Relaxed structures: Sr2SnTiO6

Hydrostatic pressure was applied to Sr2SnTiO6. The atoms and the lattice relaxed at each pressure.

Sr2SnTiO6 (Fm-3m), at 5 GPa, relaxed in PBEsol (VASP):
{"group": "Fm-3m", "cell": {"a": 7.888}, "sites": [["O", "24e", 0, 0, 0.256], ["Sn", "4a", 0, 0, 0], ["Sr", "8c", 0.25, 0.25, 0.25], ["Ti", "4b", 0, 0, 0.5]]}

Sr2SnTiO6 (Fm-3m), at 10 GPa, relaxed in PBEsol (VASP):
{"group": "Fm-3m", "cell": {"a": 7.823}, "sites": [["O", "24e", 0, 0, 0.256], ["Sn", "4a", 0, 0, 0], ["Sr", "8c", 0.25, 0.25, 0.25], ["Ti", "4b", 0, 0, 0.5]]}

Sr2SnTiO6 (Fm-3m), at 15 GPa, relaxed in PBEsol (VASP):
{"group": "Fm-3m", "cell": {"a": 7.766}, "sites": [["O", "24e", 0, 0, 0.244], ["Sn", "4b", 0, 0, 0.5], ["Sr", "8c", 0.25, 0.25, 0.25], ["Ti", "4a", 0, 0, 0]]}
